Relaxed structures: Sc5Bi4Te

One point defect at a time was put into Sc5Bi4Te: Sc vacancy (next to 5 Bi and 1 Te); Bi vacancy; O interstitial. The perfect cell has 30 atoms. Its lattice was held, and the atoms relaxed.

Sc5Bi4Te (I4/m), relaxed in r2SCAN+D3(BJ):
{"group": "I4/m", "cell": {"a": 9.396, "c": 5.949}, "sites": [["Bi", "8h", 0.1002, 0.7005, 0], ["Sc", "2a", 0, 0, 0], ["Sc", "8h", 0.1008, 0.6985, 0.5], ["Te", "2b", 0, 0, 0.5]]}

A neutral Sc vacancy (next to 5 Bi and 1 Te) in Sc5Bi4Te (I4/m), 30-atom cell, relaxed in r2SCAN:
29
Lattice="0 9.4614 0 9.4614 0 0 -4.7307 4.7307 -8.9852" pbc="T T T"
Sc -1.871 3.797 -6.036
Te 4.723 4.732 -5.979
Sc 1.846 5.687 -6.03
Bi -0.95 6.627 -6.047
Sc 5.71 7.582 -6.033
Bi 2.835 8.505 -5.976
Sc -0.011 9.42 -6.024
Bi -2.828 10.414 -5.978
Sc 3.771 11.331 -5.969
Bi 0.941 12.279 -5.975
Sc 0.98 2.851 -2.952
Bi 7.566 3.774 -3.009
Sc 4.72 4.69 -2.961
Bi 1.902 5.683 -3.007
Sc -0.959 6.6 -3.016
Bi 5.672 7.549 -3.01
Te -0.008 9.463 -3.007
Sc 6.576 10.418 -2.955
Bi 3.78 1.897 -2.939
Sc 2.86 8.528 -2.949
Sc -0.001 0.024 0
Bi 6.582 0.954 0
Bi 1.012 2.822 0
Sc 7.595 3.736 0
Te 4.755 4.764 0
Sc 1.896 5.684 0
Bi 8.515 6.628 0
Sc 5.66 7.588 0
Bi 2.835 8.574 0

A neutral Sc vacancy (next to 5 Bi and 1 Te) in Sc5Bi4Te (I4/m), 30-atom cell, relaxed in PBEsol:
29
Lattice="0 9.345 0 9.345 0 0 -4.6725 4.6725 -8.8776" pbc="T T T"
Sc -1.868 3.751 -5.95
Bi -0.934 6.541 -6.03
Sc 5.63 7.469 -5.95
Te 4.662 4.671 -5.91
Sc 1.849 5.611 -5.948
Bi 2.807 8.407 -5.909
Sc -0.01 9.312 -5.942
Bi -2.801 10.283 -5.91
Sc 3.73 11.21 -5.883
Bi 0.928 12.131 -5.907
Bi 7.48 3.735 -2.969
Bi 1.872 5.61 -2.967
Sc -0.942 6.538 -2.995
Bi 5.6 7.459 -2.971
Te -0.011 9.344 -2.967
Sc 0.958 2.797 -2.928
Sc 4.663 4.639 -2.936
Sc 2.805 8.423 -2.927
Sc 6.521 10.283 -2.93
Bi 3.739 1.869 -2.847
Sc 9.321 0.032 0
Bi 6.439 0.952 0
Bi 1.046 2.78 0
Sc 7.501 3.693 0
Te 4.693 4.662 0
Sc 1.902 5.625 0
Bi 8.418 6.542 0
Sc 5.583 7.463 0
Bi 2.812 8.525 0

A neutral Sc vacancy (next to 5 Bi and 1 Te) in Sc5Bi4Te (I4/m), 30-atom cell, relaxed in r2SCAN+D3(BJ):
29
Lattice="0 9.3962 0 9.3962 0 0 -4.6981 4.6981 -8.9228" pbc="T T T"
Sc -1.861 3.771 -5.991
Sc 1.837 5.646 -5.985
Bi -0.943 6.581 -6.025
Sc 5.669 7.526 -5.988
Sc -0.01 9.357 -5.98
Te 4.689 4.699 -5.938
Bi 2.817 8.447 -5.935
Bi -2.81 10.342 -5.937
Sc 3.747 11.256 -5.921
Bi 0.935 12.194 -5.935
Bi 7.515 3.749 -2.987
Bi 1.888 5.644 -2.986
Sc -0.951 6.558 -3.002
Bi 5.633 7.496 -2.988
Te -0.009 9.397 -2.985
Bi 3.755 1.883 -2.897
Sc 0.97 2.828 -2.935
Sc 4.688 4.659 -2.943
Sc 2.837 8.47 -2.932
Sc 6.535 10.344 -2.937
Sc 9.387 0.027 0
Bi 6.516 0.952 0
Bi 1.023 2.799 0
Sc 7.547 3.711 0
Te 4.719 4.713 0
Sc 1.889 5.65 0
Bi 8.457 6.582 0
Sc 5.618 7.528 0
Bi 2.82 8.534 0

A neutral Bi vacancy in Sc5Bi4Te (I4/m), 30-atom cell, relaxed in r2SCAN:
29
Lattice="0 9.4614 0 9.4614 0 0 -4.7307 4.7307 -8.9852" pbc="T T T"
Sc -1.866 3.784 -5.989
Te 4.716 4.735 -6.009
Sc 1.882 5.681 -5.95
Bi -0.93 6.623 -6.008
Sc 5.681 7.578 -5.987
Bi 2.831 8.493 -6.008
Sc 0.009 9.456 -5.989
Bi -2.831 10.411 -5.979
Sc 3.772 11.343 -5.989
Bi 0.957 12.311 -6.007
Bi 3.801 1.893 -2.977
Sc 0.95 2.848 -2.998
Bi 7.562 3.762 -2.977
Sc 4.739 4.725 -2.996
Bi 1.9 5.681 -3.006
Sc -0.958 6.612 -2.996
Bi 5.688 7.58 -2.978
Sc 2.865 8.515 -2.996
Te -0.015 9.465 -2.976
Sc 6.613 10.412 -3.035
Sc 3.728 1.91 0
Bi 0.922 2.823 0
Sc 7.584 3.818 0
Te 4.737 4.728 0
Sc 1.879 5.683 0
Bi 8.501 6.638 0
Sc 5.664 7.54 0
Bi 2.846 8.529 0
Sc 0.033 9.438 0

A neutral Bi vacancy in Sc5Bi4Te (I4/m), 30-atom cell, relaxed in PBEsol:
29
Lattice="0 9.345 0 9.345 0 0 -4.6725 4.6725 -8.8776" pbc="T T T"
Sc -1.862 3.738 -5.921
Te 4.664 4.675 -5.932
Sc 1.877 5.611 -5.905
Bi -0.915 6.538 -5.932
Sc 5.607 7.466 -5.918
Bi 2.803 8.402 -5.932
Sc 0.007 9.337 -5.922
Bi -2.801 10.276 -5.898
Sc 3.731 11.228 -5.922
Bi 0.937 12.16 -5.932
Sc 0.934 2.793 -2.959
Sc 4.68 4.665 -2.955
Bi 1.872 5.603 -2.98
Sc -0.942 6.555 -2.956
Sc 2.811 8.411 -2.957
Sc 6.55 10.283 -2.972
Bi 3.757 1.865 -2.945
Bi 7.476 3.729 -2.946
Bi 5.61 7.488 -2.945
Te -0.008 9.348 -2.946
Sc 3.723 1.901 0
Bi 0.925 2.785 0
Sc 7.468 3.727 0
Te 4.682 4.692 0
Sc 1.872 5.611 0
Bi 8.394 6.527 0
Sc 5.596 7.472 0
Bi 2.796 8.437 0
Sc 9.338 9.321 0

A neutral Bi vacancy in Sc5Bi4Te (I4/m), 30-atom cell, relaxed in r2SCAN+D3(BJ):
29
Lattice="0 9.3962 0 9.3962 0 0 -4.6981 4.6981 -8.9228" pbc="T T T"
Te 4.685 4.702 -5.966
Bi -0.923 6.577 -5.965
Bi 2.812 8.437 -5.966
Bi 0.949 12.225 -5.965
Sc -1.857 3.757 -5.949
Sc 1.873 5.64 -5.938
Sc 5.641 7.524 -5.947
Sc 0.007 9.391 -5.95
Bi -2.812 10.338 -5.929
Sc 3.749 11.268 -5.949
Bi 3.775 1.879 -2.957
Sc 0.943 2.826 -2.975
Bi 7.51 3.739 -2.957
Sc 4.705 4.693 -2.973
Bi 1.886 5.64 -2.994
Sc -0.949 6.57 -2.974
Bi 5.647 7.527 -2.958
Sc 2.841 8.455 -2.973
Te -0.013 9.4 -2.957
Sc 6.571 10.338 -2.985
Sc 3.734 1.895 0
Bi 0.927 2.8 0
Sc 7.523 3.758 0
Te 4.708 4.709 0
Sc 1.868 5.644 0
Bi 8.437 6.578 0
Sc 5.631 7.523 0
Bi 2.814 8.476 0
Sc 0 9.377 0

A neutral O interstitial in Sc5Bi4Te (I4/m), 30-atom cell, relaxed in r2SCAN:
{"group": "I-4", "cell": {"a": 9.461, "c": 17.97}, "sites": [["Bi", "8g", 0.0979, 0.6986, 0.9936], ["Bi", "8g", 0.1092, 0.707, 0.3287], ["Bi", "8g", 0.1166, 0.7221, 0.6541], ["O", "2d", 0, 0.5, 0.75], ["Sc", "2a", 0, 0, 0], ["Sc", "4e", 0, 0, 0.3311], ["Sc", "8g", 0.0848, 0.6641, 0.8183], ["Sc", "8g", 0.091, 0.6916, 0.1626], ["Sc", "8g", 0.1035, 0.699, 0.4929], ["Te", "2b", 0, 0, 0.5], ["Te", "4e", 0, 0, 0.166]]}

A neutral O interstitial in Sc5Bi4Te (I4/m), 30-atom cell, relaxed in PBEsol:
{"group": "I-4", "cell": {"a": 9.345, "c": 17.755}, "sites": [["Bi", "8g", 0.0976, 0.6983, 0.9924], ["Bi", "8g", 0.1091, 0.7072, 0.3275], ["Bi", "8g", 0.1161, 0.7216, 0.6531], ["O", "2d", 0, 0.5, 0.75], ["Sc", "2a", 0, 0, 0], ["Sc", "4e", 0, 0, 0.3306], ["Sc", "8g", 0.0848, 0.6669, 0.8181], ["Sc", "8g", 0.0902, 0.6928, 0.1614], ["Sc", "8g", 0.1027, 0.701, 0.4915], ["Te", "2b", 0, 0, 0.5], ["Te", "4e", 0, 0, 0.1656]]}

A neutral O interstitial in Sc5Bi4Te (I4/m), 30-atom cell, relaxed in r2SCAN+D3(BJ):
{"group": "I-4", "cell": {"a": 9.396, "c": 17.846}, "sites": [["Bi", "8g", 0.0979, 0.6986, 0.9933], ["Bi", "8g", 0.1093, 0.707, 0.3285], ["Bi", "8g", 0.1164, 0.7219, 0.654], ["O", "2d", 0, 0.5, 0.75], ["Sc", "2a", 0, 0, 0], ["Sc", "4e", 0, 0, 0.3312], ["Sc", "8g", 0.085, 0.6656, 0.8186], ["Sc", "8g", 0.091, 0.6917, 0.1624], ["Sc", "8g", 0.1032, 0.6993, 0.4927], ["Te", "2b", 0, 0, 0.5], ["Te", "4e", 0, 0, 0.1659]]}
